Relaxed structures: Pt5Pd2NiSi8

A uniaxial stress strained Pt5Pd2NiSi8 along [010]. Positive strain is tensile. Indices refer to the conventional cell of the ordered crystal (Pm). The atoms and the rest of the lattice relaxed, so that the only stress is the imposed one.

Pt5Pd2NiSi8 (Pm), -1.2% uniaxial strain along [010], relaxed in PBE:
{"group": "Pm", "cell": {"a": 6.025, "b": 3.527, "c": 11.197, "beta": 90.05}, "sites": [["Ni", "1b", 0.6971, 0.5, 0.75], ["Pd", "1a", 0.3099, 0, 0.2497], ["Pd", "1b", 0.6912, 0.5, 0.2498], ["Pt", "1a", 0.1921, 0, 0.9967], ["Pt", "1a", 0.1964, 0, 0.5019], ["Pt", "1a", 0.3171, 0, 0.75], ["Pt", "1b", 0.8004, 0.5, 0.9951], ["Pt", "1b", 0.8046, 0.5, 0.5039], ["Si", "1a", 0.577, 0, 0.087], ["Si", "1a", 0.5904, 0, 0.5976], ["Si", "1a", 0.9079, 0, 0.8336], ["Si", "1a", 0.9227, 0, 0.3424], ["Si", "1b", 0.0674, 0.5, 0.6688], ["Si", "1b", 0.0776, 0.5, 0.1561], ["Si", "1b", 0.4222, 0.5, 0.4139], ["Si", "1b", 0.4259, 0.5, 0.9036]]}

Pt5Pd2NiSi8 (Pm), +1.2% uniaxial strain along [010], relaxed in PBE:
{"group": "Pm", "cell": {"a": 5.964, "b": 3.613, "c": 11.123, "beta": 90.0}, "sites": [["Ni", "1b", 0.6972, 0.5, 0.2496], ["Pd", "1a", 0.3103, 0, 0.7506], ["Pd", "1b", 0.6913, 0.5, 0.75], ["Pt", "1a", 0.1918, 0, 0.0031], ["Pt", "1a", 0.1952, 0, 0.4986], ["Pt", "1a", 0.3169, 0, 0.2501], ["Pt", "1b", 0.8012, 0.5, 0.005], ["Pt", "1b", 0.8048, 0.5, 0.4955], ["Si", "1a", 0.5813, 0, 0.9136], ["Si", "1a", 0.5939, 0, 0.403], ["Si", "1a", 0.9044, 0, 0.1663], ["Si", "1a", 0.9183, 0, 0.6577], ["Si", "1b", 0.0717, 0.5, 0.3309], ["Si", "1b", 0.0819, 0.5, 0.8439], ["Si", "1b", 0.418, 0.5, 0.5858], ["Si", "1b", 0.4219, 0.5, 0.0962]]}

Pt5Pd2NiSi8 (Pm), +2.4% uniaxial strain along [010], relaxed in PBE:
{"group": "Pm", "cell": {"a": 5.935, "b": 3.656, "c": 11.095, "beta": 90.0}, "sites": [["Ni", "1b", 0.6974, 0.5, 0.2494], ["Pd", "1a", 0.3107, 0, 0.7508], ["Pd", "1b", 0.6914, 0.5, 0.7498], ["Pt", "1a", 0.1918, 0, 0.0031], ["Pt", "1a", 0.1948, 0, 0.499], ["Pt", "1a", 0.3166, 0, 0.2502], ["Pt", "1b", 0.8014, 0.5, 0.0049], ["Pt", "1b", 0.8047, 0.5, 0.4952], ["Si", "1a", 0.5835, 0, 0.9137], ["Si", "1a", 0.5956, 0, 0.4033], ["Si", "1a", 0.9023, 0, 0.1661], ["Si", "1a", 0.9161, 0, 0.6579], ["Si", "1b", 0.0738, 0.5, 0.3308], ["Si", "1b", 0.0843, 0.5, 0.8439], ["Si", "1b", 0.4158, 0.5, 0.5857], ["Si", "1b", 0.4198, 0.5, 0.0962]]}

Pt5Pd2NiSi8 (Pm), +2.4% uniaxial strain along [010], other dimensions held, relaxed in PBE:
{"group": "Pm", "cell": {"a": 5.994, "b": 3.656, "c": 11.159, "beta": 90.02}, "sites": [["Ni", "1b", 0.6987, 0.5, 0.7513], ["Pd", "1a", 0.3096, 0, 0.2484], ["Pd", "1b", 0.6921, 0.5, 0.251], ["Pt", "1a", 0.1926, 0, 0.9962], ["Pt", "1a", 0.1956, 0, 0.5004], ["Pt", "1a", 0.316, 0, 0.7491], ["Pt", "1b", 0.8, 0.5, 0.9956], ["Pt", "1b", 0.8038, 0.5, 0.5056], ["Si", "1a", 0.5822, 0, 0.0866], ["Si", "1a", 0.5946, 0, 0.5973], ["Si", "1a", 0.9041, 0, 0.8346], ["Si", "1a", 0.9172, 0, 0.343], ["Si", "1b", 0.0731, 0.5, 0.6687], ["Si", "1b", 0.0828, 0.5, 0.1551], ["Si", "1b", 0.4168, 0.5, 0.4139], ["Si", "1b", 0.4208, 0.5, 0.9031]]}
